Magnetic moments of Sr2Cr3O8 (C2/m)

The starting structure is that of Ca2Ti3O8 (C2/m), with Ti replaced by Cr, and Ca replaced by Sr.

Method
VASP relaxed the atoms and the lattice in PBE+U, with PBE PAW potentials (O, Cr_pv, Sr_sv), a 520 eV cutoff, Gaussian smearing of 0.05 eV, U = 3.7 eV on Cr d and 4×4×5 k-points along the computed cell's own vectors. r2SCAN was run once at that geometry, with no U, from the same starting spins. Its potential for Cr has the 3p shell in the core. The spins are collinear and spin–orbit coupling is left out, so no moment has an orbital part. An atom's moment is the part within a sphere round it, so the atoms' moments needn't add up to the cell's. In a test, such moments on V to Ni lay typically 0.2 to 0.4 μB from measured ordered moments. In a test, a search of spin orders like the one below ended with antiparallel spins for three in four known antiferromagnets, and with parallel ones for seven in eight ferromagnets.

Computing times, on virtual CPUs of a shared server
Method | k-points | Work | Runs | Total CPU time
PBE+U (VASP) | 4×4×5 | 1 cell of 13 atoms, relaxed | 6 | 6.3 h
r2SCAN (VASP) | 4×4×5 | 1 cell of 13 atoms, fixed geometry | 1 | 25 min
A total includes any relaxation, mostly from another method's geometry, and further runs for band edges, spin states, other properties or references, whose cells and meshes can differ.

The PBE+U formation energy is against the pure elements, each relaxed by the same method but with no U on Cr. It includes the fitted corrections of Wang et al. (2021) that the Materials Project uses: −0.687 eV for each O and −1.999 eV for each Cr. In a test on known compounds, such values lay typically 0.05 eV per atom from measured enthalpies, and over 0.18 in one case of ten. It doesn't show whether the crystal is stable against other compounds.

Structure
The crystal is monoclinic, C2/m (No. 12), with a = 11.707 Å, b = 6.099 Å, c = 5.115 Å, β = 110.1°. These and the sites are of the conventional cell, and the computed one has 13 atoms.

Element | Site | Position | Spin moment in PBE+U (μB) | Spin moment in r2SCAN (μB)
O | 4i | 0.3977, 0, 0.0214 | −0.06 | −0.10
O | 4i | 0.0944, 0, 0.9048 | −0.04 | −0.03
O | 8j | 0.0929, 0.2142, 0.3848 | −0.10 | −0.12
Cr | 2c | 0, 0, 1/2 | 2.15 | 2.26
Cr | 4g | 0, 0.2602, 0 | 2.23 | 2.22
Sr | 4i | 0.2776, 0, 0.3265 | 0.00 | 0.00

Results
Net spin moment of the 13-atom cell: PBE+U gives 6.00 μB, r2SCAN gives 6.00 μB
Formation energy: PBE+U gives −2.491 eV/atom
Volume: PBE+U gives 13.19 Å³ per atom

In PBE+U the state given has parallel spins, and a gap at the computed k-points. Its spins started with sizes of 4 μB on Cr. The crystal was first relaxed from a start with parallel spins, and two other patterns of signs were then tried at that geometry. The first state is the one given. The nearest other had antiparallel spins that cancel, and lay within 1 meV per atom of Cr of it, above or below. So small a difference leaves the true order open. The relaxation kept the symmetry of the atoms and their starting spins. Any distortions of under 0.02 Å were then averaged out.